Relaxed structures: InGaSeTe

Sheets with different numbers of (0001) layers were taken from layered InGaSeTe, stacked as in the bulk. Indices refer to the conventional cell of the ordered crystal (P3m1). Each sheet stands free in vacuum, and its atoms and in-plane lattice relaxed.

InGaSeTe (P3m1), relaxed in HSE06+D3 (VASP):
{"group": "P3m1", "cell": {"a": 4.049, "c": 8.593}, "sites": [["Ga", "1a", 0, 0, 0.2989], ["In", "1a", 0, 0, 0.9946], ["Se", "1c", "2/3", "1/3", 0.4193], ["Te", "1b", "1/3", "2/3", 0.82]]}

InGaSeTe (P3m1), relaxed in rVV10 (our DFT code) (doubtful: it relaxed to a cell whose proportions differ from the given one's by over 8%):
{"group": "P3m1", "cell": {"a": 4.178, "c": 8.207}, "sites": [["Ga", "1a", 0, 0, 0.3094], ["In", "1a", 0, 0, 0.9855], ["Se", "1c", "2/3", "1/3", 0.4355], ["Te", "1b", "1/3", "2/3", 0.8023]]}

InGaSeTe (P3m1), relaxed in r2SCAN+D3(BJ) (our DFT code):
{"group": "P3m1", "cell": {"a": 4.054, "c": 8.418}, "sites": [["Ga", "1a", 0, 0, 0.302], ["In", "1a", 0, 0, 0.9928], ["Se", "1c", "2/3", "1/3", 0.4242], ["Te", "1b", "1/3", "2/3", 0.8138]]}

InGaSeTe (P3m1), relaxed in r2SCAN+D3(BJ)-ATM (our DFT code):
{"group": "P3m1", "cell": {"a": 4.058, "c": 8.462}, "sites": [["Ga", "1a", 0, 0, 0.3012], ["In", "1a", 0, 0, 0.9933], ["Se", "1c", "2/3", "1/3", 0.4227], ["Te", "1b", "1/3", "2/3", 0.8154]]}

A sheet of InGaSeTe (P3m1), 1 layer, relaxed in HSE06+D3 (VASP):
4
Lattice="4.0471 0 0 -2.0236 3.5049 0 0 0 18.1966" pbc="T T F"
Te 0 2.337 6.517
In 0 0 8.025
Ga 0 0 10.642
Se 2.024 1.168 11.677

A sheet of InGaSeTe (P3m1), 1 layer, relaxed in rVV10 (our DFT code):
4
Lattice="4.1279 0 0 -2.064 3.5749 0 0 0 18.1966" pbc="T T F"
Te 0 2.383 6.47
In 0 0 8.008
Ga 0 0 10.661
Se 2.064 1.192 11.723

A sheet of InGaSeTe (P3m1), 1 layer, relaxed in r2SCAN+D3(BJ) (our DFT code):
4
Lattice="4.0413 0 0 -2.0206 3.4998 0 0 0 18.1966" pbc="T T F"
Te 0 2.333 6.514
In 0 0 8.034
Ga 0 0 10.638
Se 2.021 1.167 11.676

A sheet of InGaSeTe (P3m1), 1 layer, relaxed in r2SCAN+D3(BJ)-ATM (our DFT code):
4
Lattice="4.0437 0 0 -2.0219 3.502 0 0 0 18.1966" pbc="T T F"
Te 0 2.335 6.515
In 0 0 8.034
Ga 0 0 10.638
Se 2.022 1.167 11.675

A sheet of InGaSeTe (P3m1), 2 layers, relaxed in HSE06+D3 (VASP):
8
Lattice="4.0464 0 0 -2.0232 3.5043 0 0 0 26.4034" pbc="T T F"
Te 0 2.336 6.302
In 0 0 7.812
Ga 0 0 10.427
Se 2.023 1.168 11.46
Te 0 2.336 14.941
In 0 0 16.447
Ga 0 0 19.064
Se 2.023 1.168 20.098

A sheet of InGaSeTe (P3m1), 2 layers, relaxed in rVV10 (our DFT code):
8
Lattice="4.148 0 0 -2.074 3.5922 0 0 0 26.4034" pbc="T T F"
Te 0 2.395 6.44
In 0 0 7.967
Ga 0 0 10.623
Se 2.074 1.197 11.678
Te 0 2.395 14.727
In 0 0 16.254
Ga 0 0 18.91
Se 2.074 1.197 19.951

A sheet of InGaSeTe (P3m1), 2 layers, relaxed in r2SCAN+D3(BJ) (our DFT code):
8
Lattice="4.0459 0 0 -2.0229 3.5038 0 0 0 26.4034" pbc="T T F"
Te 0 2.336 6.394
In 0 0 7.911
Ga 0 0 10.514
Se 2.023 1.168 11.548
Te 0 2.336 14.849
In 0 0 16.365
Ga 0 0 18.969
Se 2.023 1.168 20.001

A sheet of InGaSeTe (P3m1), 2 layers, relaxed in r2SCAN+D3(BJ)-ATM (our DFT code):
8
Lattice="4.049 0 0 -2.0245 3.5065 0 0 0 26.4034" pbc="T T F"
Te 0 2.338 6.374
In 0 0 7.89
Ga 0 0 10.494
Se 2.024 1.169 11.528
Te 0 2.338 14.87
In 0 0 16.384
Ga 0 0 18.99
Se 2.024 1.169 20.021

A sheet of InGaSeTe (P3m1), 3 layers, relaxed in HSE06+D3 (VASP):
12
Lattice="4.0458 0 0 -2.0229 3.5038 0 0 0 34.6103" pbc="T T F"
Te 0 2.336 6.112
In 0 0 7.622
Ga 0 0 10.237
Se 2.023 1.168 11.27
Te 0 2.336 14.729
In 0 0 16.235
Ga 0 0 18.85
Se 2.023 1.168 19.881
Te 0 2.336 23.337
In 0 0 24.844
Ga 0 0 27.458
Se 2.023 1.168 28.493

A sheet of InGaSeTe (P3m1), 3 layers, relaxed in rVV10 (our DFT code):
12
Lattice="4.162 0 0 -2.081 3.6044 0 0 0 34.6103" pbc="T T F"
Te 0 2.403 6.464
In 0 0 7.985
Ga 0 0 10.642
Se 2.081 1.201 11.69
Te 0 2.403 14.702
In 0 0 16.215
Ga 0 0 18.873
Se 2.081 1.201 19.91
Te 0 2.403 22.922
In 0 0 24.439
Ga 0 0 27.097
Se 2.081 1.201 28.126

A sheet of InGaSeTe (P3m1), 3 layers, relaxed in r2SCAN+D3(BJ) (our DFT code):
12
Lattice="4.048 0 0 -2.024 3.5057 0 0 0 34.6103" pbc="T T F"
Te 0 2.337 6.282
In 0 0 7.798
Ga 0 0 10.401
Se 2.024 1.169 11.434
Te 0 2.337 14.729
In 0 0 16.242
Ga 0 0 18.845
Se 2.024 1.169 19.874
Te 0 2.337 23.17
In 0 0 24.684
Ga 0 0 27.288
Se 2.024 1.169 28.319

A sheet of InGaSeTe (P3m1), 3 layers, relaxed in r2SCAN+D3(BJ)-ATM (our DFT code):
12
Lattice="4.0518 0 0 -2.0259 3.5089 0 0 0 34.6103" pbc="T T F"
Te 0 2.339 6.241
In 0 0 7.755
Ga 0 0 10.36
Se 2.026 1.17 11.392
Te 0 2.339 14.728
In 0 0 16.241
Ga 0 0 18.846
Se 2.026 1.17 19.874
Te 0 2.339 23.213
In 0 0 24.726
Ga 0 0 27.331
Se 2.026 1.17 28.361
